Relaxed structures: InGa3Al2N6

The amount of O in InGa3Al2N6 was varied, by putting it in place of one N atom (site 4 of 4) in cells of 48, 24 and 12 atoms. In each cell the atoms and the lattice relaxed.

O substituting for N (site 4 of 4) in InGa3Al2N6 (Pmm2), 4.17% O, relaxed in r2SCAN:
{"group": "Amm2", "cell": {"a": 9.7, "b": 12.82, "c": 9.068}, "sites": [["Al", "4c", 0.3381, 0, 0.8778], ["Al", "4c", 0.3407, 0, 0.3737], ["Al", "8f", 0.3395, 0.2494, 0.8732], ["Ga", "4e", 0.5, 0.1241, 0.1245], ["Ga", "4e", 0.5, 0.1322, 0.6173], ["Ga", "8f", 0.1769, 0.1247, 0.1256], ["Ga", "8f", 0.1769, 0.1254, 0.6259], ["In", "2a", 0, 0, 0.3725], ["In", "2a", 0, 0, 0.871], ["In", "4d", 0, 0.2498, 0.3732], ["N", "2b", 0.5, 0, 0.2527], ["N", "4c", 0.1885, 0, 0.2477], ["N", "4c", 0.1915, 0, 0.7465], ["N", "4d", 0, 0.1245, 0.0256], ["N", "4d", 0, 0.1245, 0.5267], ["N", "4e", 0.5, 0.2496, 0.7525], ["N", "8f", 0.188, 0.2497, 0.2471], ["N", "8f", 0.3384, 0.125, 0.4911], ["N", "8f", 0.3391, 0.1248, 0.9904], ["O", "2b", 0.5, 0, 0.7598]]}

O substituting for N (site 4 of 4) in InGa3Al2N6 (Pmm2), 4.17% O, relaxed in PBEsol:
{"group": "Amm2", "cell": {"a": 9.693, "b": 12.828, "c": 9.072}, "sites": [["Al", "4c", 0.3378, 0, 0.878], ["Al", "4c", 0.3405, 0, 0.3739], ["Al", "8f", 0.3392, 0.2495, 0.8735], ["Ga", "4e", 0.5, 0.1241, 0.1246], ["Ga", "4e", 0.5, 0.1321, 0.6175], ["Ga", "8f", 0.1766, 0.1254, 0.6258], ["Ga", "8f", 0.1766, 0.1247, 0.1255], ["In", "2a", 0, 0, 0.3725], ["In", "2a", 0, 0, 0.8712], ["In", "4d", 0, 0.2498, 0.3734], ["N", "2b", 0.5, 0, 0.2525], ["N", "4c", 0.1878, 0, 0.2475], ["N", "4c", 0.1906, 0, 0.7464], ["N", "4d", 0, 0.1245, 0.0248], ["N", "4d", 0, 0.1245, 0.5259], ["N", "4e", 0.5, 0.2497, 0.7523], ["N", "8f", 0.1873, 0.2497, 0.247], ["N", "8f", 0.3381, 0.125, 0.4914], ["N", "8f", 0.3389, 0.1249, 0.9908], ["O", "2b", 0.5, 0, 0.759]]}

O substituting for N (site 4 of 4) in InGa3Al2N6 (Pmm2), 8.33% O, relaxed in r2SCAN:
{"group": "Amm2", "cell": {"a": 9.71, "b": 6.422, "c": 9.094}, "sites": [["Al", "4c", 0.3373, 0, 0.0015], ["Al", "4c", 0.3398, 0, 0.4988], ["Ga", "4e", 0.5, 0.2384, 0.2427], ["Ga", "8f", 0.1761, 0.2492, 0.2513], ["In", "2a", 0, 0, 0.4979], ["In", "2a", 0, 0, 0.9965], ["N", "2b", 0.5, 0, 0.3775], ["N", "4c", 0.1892, 0, 0.3724], ["N", "4c", 0.1921, 0, 0.8707], ["N", "4d", 0, 0.2497, 0.1512], ["N", "8f", 0.3386, 0.2498, 0.1153], ["O", "2b", 0.5, 0, 0.8871]]}

O substituting for N (site 4 of 4) in InGa3Al2N6 (Pmm2), 8.33% O, relaxed in PBEsol:
{"group": "Amm2", "cell": {"a": 9.685, "b": 6.427, "c": 9.102}, "sites": [["Al", "4c", 0.3371, 0, 0.0017], ["Al", "4c", 0.3395, 0, 0.4989], ["Ga", "4e", 0.5, 0.2385, 0.2431], ["Ga", "8f", 0.176, 0.2493, 0.2512], ["In", "2a", 0, 0, 0.4979], ["In", "2a", 0, 0, 0.997], ["N", "2b", 0.5, 0, 0.3772], ["N", "4c", 0.1879, 0, 0.3722], ["N", "4c", 0.19, 0, 0.871], ["N", "4d", 0, 0.2498, 0.1502], ["N", "8f", 0.338, 0.25, 0.6157], ["O", "2b", 0.5, 0, 0.8861]]}

O substituting for N (site 4 of 4) in InGa3Al2N6 (Pmm2), 16.7% O, relaxed in r2SCAN:
12
Lattice="-3.2217 0 0 0 0 -4.6331 0 -9.6476 0" pbc="T T T"
Ga 0 -4.824 -4.451
N 0 0 -3.7
N 0 -6.471 -3.353
N 0 -3.176 -3.353
Al -1.611 -6.409 -2.332
Al -1.611 -3.238 -2.332
In -1.611 0 -2.308
O -1.611 -4.824 -1.397
N -1.611 -7.831 -1.115
N -1.611 -1.817 -1.115
Ga 0 -7.958 -0.013
Ga 0 -1.69 -0.013

O substituting for N (site 4 of 4) in InGa3Al2N6 (Pmm2), 16.7% O, relaxed in PBEsol:
12
Lattice="-3.2273 0 0 0 0 -4.6168 0 -9.6495 0" pbc="T T T"
Ga 0 -4.825 -4.46
N 0 0 -3.684
N 0 -6.46 -3.349
N 0 -3.19 -3.349
Al -1.614 -6.409 -2.325
Al -1.614 -3.24 -2.325
In -1.614 0 -2.301
O -1.614 -4.825 -1.348
N -1.614 -7.838 -1.112
N -1.614 -1.812 -1.112
Ga 0 -7.961 -0.013
Ga 0 -1.689 -0.013
